Relaxed structures: CsMnTe2

One point defect at a time was put into CsMnTe2: Te vacancy (3-fold site); Te vacancy (8-fold site); Li interstitial. The perfect cell has 32 atoms. Its lattice was held, and the atoms relaxed.

CsMnTe2 (P-1), spin-polarized, relaxed in r2SCAN:
{"group": "P-1", "cell": {"a": 3.964, "b": 7.377, "c": 10.64, "alpha": 109.65, "beta": 100.74, "gamma": 90.0}, "sites": [["Cs", "2i", 0.0856, 0.3324, 0.1715], ["Mn", "2i", 0.1779, 0.8805, 0.3556], ["Te", "2i", 0.2645, 0.2654, 0.5291], ["Te", "2i", 0.4134, 0.1374, 0.827]]}

CsMnTe2 (P-1), spin-polarized, relaxed in PBEsol:
{"group": "P-1", "cell": {"a": 3.799, "b": 7.038, "c": 10.363, "alpha": 109.39, "beta": 100.56, "gamma": 90.0}, "sites": [["Cs", "2i", 0.0811, 0.3369, 0.1626], ["Mn", "2i", 0.1869, 0.8922, 0.3735], ["Te", "2i", 0.261, 0.2776, 0.5222], ["Te", "2i", 0.4079, 0.1354, 0.8162]]}

A neutral Te vacancy (3-fold site) in CsMnTe2 (P-1), 32-atom cell, spin-polarized, relaxed in r2SCAN:
31
Lattice="-7.9289 -0.0057 -0.0006 1.9788 3.8053 9.8204 1.9751 10.9506 -9.8275" pbc="T T T"
Te -3.982 9.442 -8.12
Te 0.023 9.445 -8.115
Mn -5.944 8.601 -6.524
Mn -1.981 8.906 -6.287
Te -3.985 7.272 -5.25
Te 0.02 7.284 -5.245
Te -1.984 11.117 -4.639
Mn -3.662 9.309 -3.439
Mn -0.3 9.32 -3.436
Te 1.983 9.567 -1.999
Cs -4.002 5.466 -1.678
Cs 0.027 5.475 -1.671
Cs -3.95 12.928 -1.69
Cs -0.015 12.948 -1.697
Te -1.979 8.705 -1.412
Cs -4.038 9.053 1.646
Cs -3.969 1.885 1.693
Cs 0.003 1.931 1.667
Te -5.961 5.713 1.677
Te -1.997 5.732 1.745
Cs 0.027 9.239 1.694
Mn -4.001 5.192 3.515
Mn 0.011 5.249 3.519
Te -1.971 3.736 4.62
Te -5.983 3.703 4.668
Te -3.979 7.421 5.198
Te 0.006 7.47 5.199
Mn 1.962 5.941 6.334
Mn -1.973 5.952 6.328
Te -3.97 5.438 8.125
Te -0.008 5.431 8.148

A neutral Te vacancy (3-fold site) in CsMnTe2 (P-1), 32-atom cell, spin-polarized, relaxed in PBEsol:
31
Lattice="-7.5973 -0.0054 -0.0005 1.8961 3.6174 9.5824 1.8925 10.4617 -9.6094" pbc="T T T"
Te -3.822 8.995 -7.784
Te 0.018 8.981 -7.8
Mn -5.706 8.301 -6.049
Mn -1.898 8.459 -5.997
Te -3.772 6.752 -5.12
Te -0.036 6.761 -5.099
Te -1.902 10.709 -4.667
Mn -3.495 8.87 -3.624
Mn -0.308 8.881 -3.614
Te 1.899 9.021 -2.17
Cs -3.829 5.222 -1.569
Cs 0.009 5.214 -1.555
Cs -3.781 12.273 -1.585
Cs -0.026 12.286 -1.576
Te -1.904 8.488 -1.534
Cs -3.8 1.873 1.546
Cs -3.846 8.783 1.527
Cs 0.033 8.842 1.531
Cs -0.004 1.877 1.585
Te -5.701 5.456 1.759
Te -1.913 5.486 1.783
Mn -3.81 4.991 3.596
Mn -0.003 5.04 3.591
Te -5.724 3.446 4.593
Te -1.886 3.458 4.583
Te -3.804 7.199 5.018
Te 0 7.224 5.037
Mn -1.899 5.648 6.025
Mn 1.891 5.644 6.022
Te -3.807 5.191 7.851
Te -0.004 5.182 7.855

A neutral Te vacancy (8-fold site) in CsMnTe2 (P-1), 32-atom cell, spin-polarized, relaxed in r2SCAN:
31
Lattice="-7.9289 -0.0057 -0.0006 1.9788 3.8053 9.8204 1.9751 10.9506 -9.8275" pbc="T T T"
Te 0.037 9.193 -8.165
Te -3.992 9.29 -8.1
Mn -1.964 8.817 -6.353
Mn -5.954 8.779 -6.216
Te -3.928 7.212 -5.219
Te -0.028 7.208 -5.184
Te -1.952 11.197 -4.945
Te 1.986 10.729 -4.123
Mn -3.589 9.445 -3.711
Mn -0.351 9.437 -3.678
Cs -3.912 12.966 -1.769
Cs -3.957 5.531 -1.69
Cs -0.047 12.984 -1.746
Cs -0.052 5.406 -1.623
Te -1.989 8.976 -1.527
Cs -3.994 1.956 1.539
Te -5.949 5.874 1.633
Te -2.002 5.818 1.707
Cs -0.009 9.239 1.721
Cs -3.953 9.263 1.739
Cs -0.042 1.624 2.012
Mn -4.003 5.298 3.468
Mn 0.016 5.298 3.45
Te -5.96 3.771 4.59
Te -1.991 3.827 4.567
Te -3.974 7.487 5.208
Te -0.01 7.482 5.204
Mn -1.993 5.993 6.346
Mn 1.971 5.965 6.3
Te -3.997 5.454 8.127
Te 0.008 5.452 8.127

A neutral Te vacancy (8-fold site) in CsMnTe2 (P-1), 32-atom cell, spin-polarized, relaxed in PBEsol:
31
Lattice="-7.5973 -0.0054 -0.0005 1.8961 3.6174 9.5824 1.8925 10.4617 -9.6094" pbc="T T T"
Te 0.031 8.818 -7.895
Te -3.832 8.869 -7.854
Mn -1.892 8.427 -6.092
Mn -5.708 8.418 -5.964
Te -3.784 6.789 -5.084
Te -0.019 6.792 -5.058
Te -1.889 10.764 -4.893
Te 1.897 10.362 -4.117
Mn -3.461 8.999 -3.77
Mn -0.333 9.002 -3.75
Cs -3.794 5.223 -1.585
Te -1.906 8.63 -1.598
Cs -3.751 12.334 -1.637
Cs -0.045 12.346 -1.602
Cs -0.036 5.14 -1.533
Cs -3.812 1.911 1.428
Cs -0.007 8.846 1.583
Cs -3.799 8.868 1.595
Te -5.701 5.505 1.719
Cs -0.021 1.677 1.794
Te -1.913 5.502 1.751
Mn -3.812 5.039 3.564
Mn -0.001 5.052 3.555
Te -5.709 3.475 4.554
Te -1.902 3.496 4.559
Te -3.803 7.236 5.006
Te -0.006 7.239 5.009
Mn -1.905 5.678 6.013
Mn 1.893 5.67 5.98
Te -3.828 5.227 7.831
Te 0.014 5.222 7.829

A neutral Li interstitial in CsMnTe2 (P-1), 32-atom cell, spin-polarized, relaxed in r2SCAN:
33
Lattice="-7.9289 -0.0057 -0.0006 1.9788 3.8053 9.8204 1.9751 10.9506 -9.8275" pbc="T T T"
Te 0.06 9.447 -8.277
Te -4.037 9.467 -8.262
Mn -5.953 8.807 -6.451
Mn -1.986 8.964 -6.489
Te -3.914 7.251 -5.42
Te -0.058 7.261 -5.41
Te 1.975 10.928 -4.6
Te -1.975 10.983 -4.59
Li -5.949 6.672 -3.895
Mn -3.94 9.366 -3.569
Mn -0.027 9.372 -3.558
Te 1.976 8.568 -1.843
Te -1.985 8.798 -1.751
Cs -3.969 12.923 -1.775
Cs -0.016 12.931 -1.717
Cs -3.886 5.296 -1.383
Cs -0.086 5.296 -1.381
Cs -3.978 9.214 1.587
Cs 0.003 9.227 1.587
Cs -3.969 1.887 1.782
Cs -0.003 1.89 1.8
Te -5.955 5.835 1.806
Te -1.985 5.868 1.833
Mn -3.974 5.331 3.611
Mn -0.007 5.306 3.609
Te -5.951 3.795 4.703
Te -1.997 3.794 4.71
Te -0.001 7.518 5.292
Te -3.978 7.572 5.35
Mn -1.979 5.996 6.409
Mn 1.967 5.994 6.419
Te -3.967 5.425 8.205
Te -0.007 5.444 8.22

A neutral Li interstitial in CsMnTe2 (P-1), 32-atom cell, spin-polarized, relaxed in PBEsol:
33
Lattice="-7.5973 -0.0054 -0.0005 1.8961 3.6174 9.5824 1.8925 10.4617 -9.6094" pbc="T T T"
Te -3.851 9.007 -7.97
Te 0.038 9.003 -7.974
Mn -1.906 8.569 -6.176
Mn -5.703 8.426 -6.136
Te -3.721 6.824 -5.263
Te -0.085 6.83 -5.259
Te -1.9 10.618 -4.56
Te 1.892 10.562 -4.601
Li -5.701 6.492 -3.662
Mn -3.785 8.953 -3.676
Mn -0.023 8.956 -3.669
Te -1.908 8.436 -1.84
Te 1.895 8.397 -1.826
Cs -3.81 12.221 -1.645
Cs -0.012 12.226 -1.606
Cs -3.742 5.031 -1.323
Cs -0.064 5.031 -1.326
Cs -3.801 8.833 1.492
Cs -0.011 8.838 1.457
Cs -3.8 1.865 1.638
Cs 0.001 1.873 1.638
Te -5.702 5.538 1.848
Te -1.902 5.547 1.863
Mn -3.806 5.085 3.681
Mn -0.003 5.065 3.676
Te -5.701 3.476 4.628
Te -1.908 3.481 4.634
Te -0.003 7.255 5.11
Te -3.806 7.285 5.163
Mn -1.892 5.658 6.087
Mn 1.885 5.654 6.089
Te -3.798 5.134 7.9
Te -0.006 5.144 7.915
